Co7In (Fm-3m)

Co7In was modelled from Pt7In (Fm-3m) by replacing Pt by Co.

r2SCAN: meta-GGA DFT (VASP), gave the structure
N12-SX: hybrid DFT (VASP), at the r2SCAN geometry
PBEsol: plane-wave DFT (VASP), relaxed for itself
PBEsol+SOC: plane-wave DFT (VASP), at the r2SCAN geometry

Computing times, on virtual CPUs of a shared Intel Xeon server
Method | k-points | One run
r2SCAN (VASP) | 8×8×8 | 13 min on 8 CPUs
PBEsol (VASP) | 8×8×8 | 2.7 min on 1 CPU
PBEsol+SOC (VASP) | 8×8×8 | 3.3 min on 6 CPUs
rSCAN (VASP) | 8×8×8 | 24 min on 4 CPUs
TASK (VASP) | 8×8×8 | 23 min on 4 CPUs
N12-SX (VASP) | 6×6×6 | 17 min on 16 CPUs
One run is the wall time to compute the 8-atom cell from scratch, at fixed geometry with those k-points, plus any analysis of its bands, orbitals and charges, which differs between methods. N12-SX (VASP) takes its exact exchange from every second k-point along each axis.

r2SCAN tends to overstate a metal's moments. N12-SX tends to make a metal's bands too wide and its moments too large, so a GGA is often nearer to measurement. N12-SX is a screened hybrid of the Minnesota family, on a nonseparable gradient form that was fitted to molecules and solids. The density of states is a broadened average over interpolated bands, and can be 20% or more from the value at the Fermi level itself. Bulk Co7In was computed with parallel spins. At its relaxed geometry under PBEsol, the lower of two antiparallel starts ends about 60 meV per magnetic atom higher, and no other order was tried.

Formation energy (eV/atom): r2SCAN gives 0.158, PBEsol gives 0.200
Spin moment per atom (μB): r2SCAN gives 1.49, N12-SX gives 1.30, PBEsol gives 1.30, PBEsol+SOC gives 1.35
Volume per atom (Å³): r2SCAN gives 12.09, PBEsol gives 11.49
Bulk modulus (GPa): r2SCAN gives 173, PBEsol gives 193
Density of states at E_F (states/eV per atom): r2SCAN gives 0.84, N12-SX gives 0.16, PBEsol gives 1.58, PBEsol+SOC gives 1.64
Shear modulus (GPa): r2SCAN gives 57, PBEsol gives 76
Highest phonon at Γ (cm⁻¹): PBEsol gives 314

It has no band gap in r2SCAN, and the states at the Fermi level are mainly Co d. It has none in N12-SX either. The hybrid HSE06 in the program VASP has no result, as it failed a test of convergence.

At 0 K, PBEsol finds no imaginary vibration at the zone centre. In r2SCAN it is unstable against its elements.

Cubic, Fm-3m (No. 225), with a = 7.286 Å
In 4b (0, 0, 1/2)
Co 4a (0, 0, 0), 24d (0, 1/4, 1/4)